Tl3BiSe3 (R3m)

Tl3BiSe3 was derived from Tl3AsSe3 (R3m) by replacing As by Bi.

r2SCAN: meta-GGA DFT (VASP), gave the structure
HSE06@PBE: hybrid DFT (GPAW), at the r2SCAN geometry
PBE: plane-wave DFT (GPAW), relaxed for itself

Computing times, on virtual CPUs of a shared server
Method | k-points | One run
r2SCAN (VASP) | 4×4×4 | not given
r2SCAN (GPAW) | 4×4×4 | 4 min on 8 CPUs
PBE (GPAW) | 4×4×4 | 2.3 min on 2 CPUs
GLLB-SC (GPAW) | 4×4×4 | 71 s on 2 CPUs
HSE06@PBE (GPAW) | 3×3×3 | 75 s on 4 CPUs
One run is the wall time to compute the 7-atom cell from scratch, at fixed geometry with those k-points, plus any analysis of its bands, orbitals and charges, which differs between methods.

The HSE06@PBE k-mesh misses a band edge, which was reached by a step of 0.47 eV along the r2SCAN bands. Spin-orbit coupling is left out of the properties listed below, though the crystal holds Bi and Tl.

The crystal is trigonal (R3m). Its primitive cell in JSON:
{"lattice_angstrom": [[4.9219, -2.8417, -2.661], [-4.9219, -2.8417, -2.661], [0.0, 5.6833, -2.661]], "species": ["Bi", "Se", "Se", "Se", "Tl", "Tl", "Tl"], "fractional": [[0.3008, 0.3008, 0.3008], [0.269, 0.8582, 0.269], [0.269, 0.269, 0.8582], [0.8582, 0.269, 0.269], [0.4814, 0.8663, 0.8663], [0.8663, 0.4814, 0.8663], [0.8663, 0.8663, 0.4814]]}

At 0 K, the machine-learned potential SevenNet-l3i5 finds no imaginary vibration in a supercell of 56 atoms.

Property | r2SCAN | HSE06@PBE | PBE
Band gap (eV) | 1.23 | 1.44 | 0.98
Formation energy (eV/atom) | −0.430 | n/a | −0.349
Volume per atom (Å³) | 31.90 | n/a | 33.00
Harmonic-mean electron mass (m_e) | 0.382 | n/a | 0.416

In r2SCAN the gap is direct; the valence edge is mainly Se p and Tl s. GLLB-SC in the program GPAW disagrees on the band gap, giving 1.98 eV.